Relaxed structures: La2O3

In La2O3, every La atom was replaced by Y or In. Each began in the structure of La2O3, and the atoms and the lattice relaxed within its symmetry.

In2O3 (P-3m1), unstable to distortion according to a learned potential, relaxed in PBE (CP2K):
{"group": "P-3m1", "cell": {"a": 3.462, "c": 6.318}, "sites": [["In", "2d", "1/3", "2/3", 0.2332], ["O", "1a", 0, 0, 0], ["O", "2d", "1/3", "2/3", 0.6556]]}
